Relaxed structures: HfZrAs2Br2

Sheets with different numbers of (100) layers were taken from layered HfZrAs2Br2, stacked as in the bulk. Indices refer to the conventional cell of the ordered crystal (P2/m). Each sheet stands free in vacuum, and its atoms and in-plane lattice relaxed.

A sheet of HfZrAs2Br2 (P2/m), 1 layer, relaxed in PBE+D3(BJ) (VASP):
6
Lattice="6.5131 0 0 0 3.5319 0 0 0 16.5099" pbc="T T F"
Br 2.103 0 6.466
As 5.336 1.766 6.648
Hf 0 0 8.255
Zr 3.257 1.766 8.255
As 1.178 1.766 9.861
Br 4.41 0 10.044

A sheet of HfZrAs2Br2 (P2/m), 2 layers, relaxed in PBE+D3(BJ) (VASP):
12
Lattice="6.4922 0 0 0 3.5313 0 0 0 22.7339" pbc="T T F"
Br 2.101 0 6.442
As 5.321 1.766 6.62
Hf 0.001 0 8.227
Zr 3.245 1.766 8.235
As 1.156 1.766 9.851
Br 4.414 0 9.995
Br 2.418 0 12.739
As 5.676 1.766 12.883
Hf 0.339 0 14.507
Zr 3.587 1.766 14.499
As 1.511 1.766 16.113
Br 4.731 0 16.292
